Relaxed structures: Cr3C2

In Cr3C2, one Cr atom in 24 was replaced by V, Fe or W. All runs used one cell of 40 atoms, in which the atoms and the lattice relaxed.

Cr3C2 (R-3c), relaxed in r2SCAN:
{"group": "R-3c", "cell": {"a": 4.866, "c": 13.6}, "sites": [["C", "12c", 0, 0, 0.1551], ["Cr", "18e", 0, 0.3152, 0.75]]}

V substituting for Cr in Cr3C2 (R-3c), 1 in 24, relaxed in r2SCAN:
{"group": "C2", "cell": {"a": 10.701, "b": 9.75, "c": 7.209, "beta": 96.91}, "sites": [["C", "4c", 0.0944, 0.2505, 0.9064], ["C", "4c", 0.0951, 0.2509, 0.4045], ["C", "4c", 0.0955, 0.7495, 0.4067], ["C", "4c", 0.0969, 0.7509, 0.9039], ["C", "4c", 0.1533, 0.9993, 0.5926], ["C", "4c", 0.1547, 0.0022, 0.0944], ["C", "4c", 0.156, 0.5003, 0.5962], ["C", "4c", 0.16, 0.4969, 0.099], ["Cr", "2a", 0, 0.0932, 0], ["Cr", "2b", 0, 0.4099, 0.5], ["Cr", "2b", 0, 0.9053, 0.5], ["Cr", "4c", 0.0746, 0.668, 0.6576], ["Cr", "4c", 0.0763, 0.3299, 0.1574], ["Cr", "4c", 0.0805, 0.1721, 0.658], ["Cr", "4c", 0.0807, 0.8299, 0.1571], ["Cr", "4c", 0.1682, 0.9231, 0.8418], ["Cr", "4c", 0.1696, 0.0783, 0.3432], ["Cr", "4c", 0.1735, 0.4191, 0.8426], ["Cr", "4c", 0.1742, 0.5808, 0.3446], ["Cr", "4c", 0.2494, 0.3424, 0.5058], ["Cr", "4c", 0.2496, 0.6582, 0.0085], ["V", "2a", 0, 0.5871, 0]]}

V substituting for Cr in Cr3C2 (R-3c), 1 in 24, relaxed in PBEsol:
{"group": "C2", "cell": {"a": 10.668, "b": 9.676, "c": 7.179, "beta": 97.35}, "sites": [["C", "4c", 0.0932, 0.2503, 0.9068], ["C", "4c", 0.0938, 0.2506, 0.4064], ["C", "4c", 0.0941, 0.7497, 0.4071], ["C", "4c", 0.0952, 0.7512, 0.9057], ["C", "4c", 0.1553, 0.9998, 0.5918], ["C", "4c", 0.1562, 0.0015, 0.0932], ["C", "4c", 0.1569, 0.4999, 0.5945], ["C", "4c", 0.1607, 0.4975, 0.097], ["Cr", "2a", 0, 0.0924, 0], ["Cr", "2b", 0, 0.4093, 0.5], ["Cr", "2b", 0, 0.9068, 0.5], ["Cr", "4c", 0.0765, 0.6687, 0.6583], ["Cr", "4c", 0.078, 0.3294, 0.1581], ["Cr", "4c", 0.0796, 0.1712, 0.6582], ["Cr", "4c", 0.0797, 0.8303, 0.1578], ["Cr", "4c", 0.1686, 0.9224, 0.841], ["Cr", "4c", 0.1701, 0.079, 0.342], ["Cr", "4c", 0.1722, 0.4197, 0.8423], ["Cr", "4c", 0.1726, 0.58, 0.3437], ["Cr", "4c", 0.2498, 0.3421, 0.5027], ["Cr", "4c", 0.2499, 0.6584, 0.0046], ["V", "2a", 0, 0.5877, 0]]}

Fe substituting for Cr in Cr3C2 (R-3c), 1 in 24, spin-polarized, relaxed in r2SCAN (doubtful):
{"group": "C2", "cell": {"a": 10.922, "b": 9.881, "c": 7.253, "beta": 96.88}, "sites": [["C", "4c", 0.092, 0.2451, 0.9062], ["C", "4c", 0.0928, 0.7541, 0.4067], ["C", "4c", 0.0931, 0.7486, 0.9056], ["C", "4c", 0.0931, 0.2512, 0.4073], ["C", "4c", 0.1519, 0.4979, 0.0955], ["C", "4c", 0.1549, 0.5041, 0.5947], ["C", "4c", 0.1553, 0.0041, 0.5943], ["C", "4c", 0.1563, 0.9961, 0.095], ["Cr", "2a", 0, 0.0865, 0], ["Cr", "2b", 0, 0.4078, 0.5], ["Cr", "2b", 0, 0.9126, 0.5], ["Cr", "4c", 0.0755, 0.829, 0.156], ["Cr", "4c", 0.0773, 0.1699, 0.6572], ["Cr", "4c", 0.0793, 0.6749, 0.6539], ["Cr", "4c", 0.0801, 0.3246, 0.1551], ["Cr", "4c", 0.1709, 0.4162, 0.8437], ["Cr", "4c", 0.1711, 0.0834, 0.3428], ["Cr", "4c", 0.1721, 0.918, 0.843], ["Cr", "4c", 0.1731, 0.5839, 0.3428], ["Cr", "4c", 0.2471, 0.6552, 0.9981], ["Cr", "4c", 0.2474, 0.3444, 0.4978], ["Fe", "2a", 0, 0.5918, 0]]}

Fe substituting for Cr in Cr3C2 (R-3c), 1 in 24, spin-polarized, relaxed in PBEsol:
{"group": "C2", "cell": {"a": 10.662, "b": 9.632, "c": 7.175, "beta": 97.41}, "sites": [["C", "4c", 0.0915, 0.748, 0.9068], ["C", "4c", 0.0922, 0.2495, 0.9061], ["C", "4c", 0.093, 0.2501, 0.4071], ["C", "4c", 0.0938, 0.7501, 0.4044], ["C", "4c", 0.1518, 0.5021, 0.0907], ["C", "4c", 0.1557, 0.5003, 0.5954], ["C", "4c", 0.156, 0.9998, 0.5945], ["C", "4c", 0.1571, 0.9998, 0.0914], ["Cr", "2a", 0, 0.0902, 0], ["Cr", "2b", 0, 0.4082, 0.5], ["Cr", "2b", 0, 0.9085, 0.5], ["Cr", "4c", 0.0785, 0.1714, 0.6583], ["Cr", "4c", 0.0787, 0.8293, 0.1559], ["Cr", "4c", 0.0814, 0.6743, 0.6564], ["Cr", "4c", 0.0821, 0.3278, 0.1586], ["Cr", "4c", 0.1722, 0.4192, 0.8441], ["Cr", "4c", 0.1724, 0.0801, 0.3406], ["Cr", "4c", 0.1728, 0.5784, 0.3413], ["Cr", "4c", 0.174, 0.9178, 0.8415], ["Cr", "4c", 0.2496, 0.1605, 0.0005], ["Cr", "4c", 0.2497, 0.3412, 0.4973], ["Fe", "2a", 0, 0.5943, 0]]}

W substituting for Cr in Cr3C2 (R-3c), 1 in 24, relaxed in r2SCAN:
{"group": "C2", "cell": {"a": 10.742, "b": 9.775, "c": 7.224, "beta": 97.02}, "sites": [["C", "4c", 0.0942, 0.2505, 0.9062], ["C", "4c", 0.0951, 0.2516, 0.4047], ["C", "4c", 0.0955, 0.7494, 0.4083], ["C", "4c", 0.0994, 0.7528, 0.9034], ["C", "4c", 0.1529, 0.9993, 0.5903], ["C", "4c", 0.154, 0.0031, 0.0959], ["C", "4c", 0.1562, 0.5005, 0.5955], ["C", "4c", 0.1661, 0.4934, 0.1025], ["Cr", "2a", 0, 0.0936, 0], ["Cr", "2b", 0, 0.4104, 0.5], ["Cr", "2b", 0, 0.9045, 0.5], ["Cr", "4c", 0.0735, 0.6667, 0.6577], ["Cr", "4c", 0.0748, 0.3294, 0.157], ["Cr", "4c", 0.0813, 0.1723, 0.6575], ["Cr", "4c", 0.0817, 0.8306, 0.1593], ["Cr", "4c", 0.1641, 0.9269, 0.8402], ["Cr", "4c", 0.1692, 0.0792, 0.344], ["Cr", "4c", 0.1746, 0.5811, 0.3458], ["Cr", "4c", 0.1748, 0.4176, 0.8409], ["Cr", "4c", 0.248, 0.1573, 0.9904], ["Cr", "4c", 0.2491, 0.3423, 0.509], ["W", "2a", 0, 0.5836, 0]]}

W substituting for Cr in Cr3C2 (R-3c), 1 in 24, relaxed in PBEsol:
{"group": "C2", "cell": {"a": 10.717, "b": 9.703, "c": 7.188, "beta": 97.44}, "sites": [["C", "4c", 0.0931, 0.2503, 0.9064], ["C", "4c", 0.0938, 0.2512, 0.4066], ["C", "4c", 0.0942, 0.7496, 0.4083], ["C", "4c", 0.0979, 0.7533, 0.9049], ["C", "4c", 0.1548, 0.9999, 0.5895], ["C", "4c", 0.1553, 0.0022, 0.0947], ["C", "4c", 0.1572, 0.5, 0.594], ["C", "4c", 0.1668, 0.4941, 0.1002], ["Cr", "2a", 0, 0.0928, 0], ["Cr", "2b", 0, 0.4098, 0.5], ["Cr", "2b", 0, 0.9062, 0.5], ["Cr", "4c", 0.0754, 0.6675, 0.6579], ["Cr", "4c", 0.0766, 0.329, 0.1578], ["Cr", "4c", 0.0798, 0.1712, 0.6575], ["Cr", "4c", 0.0799, 0.8312, 0.1594], ["Cr", "4c", 0.1646, 0.9259, 0.8394], ["Cr", "4c", 0.1699, 0.08, 0.3429], ["Cr", "4c", 0.1732, 0.5803, 0.3451], ["Cr", "4c", 0.1739, 0.4182, 0.8411], ["Cr", "4c", 0.2477, 0.1575, 0.9948], ["Cr", "4c", 0.2497, 0.342, 0.5051], ["W", "2a", 0, 0.5842, 0]]}
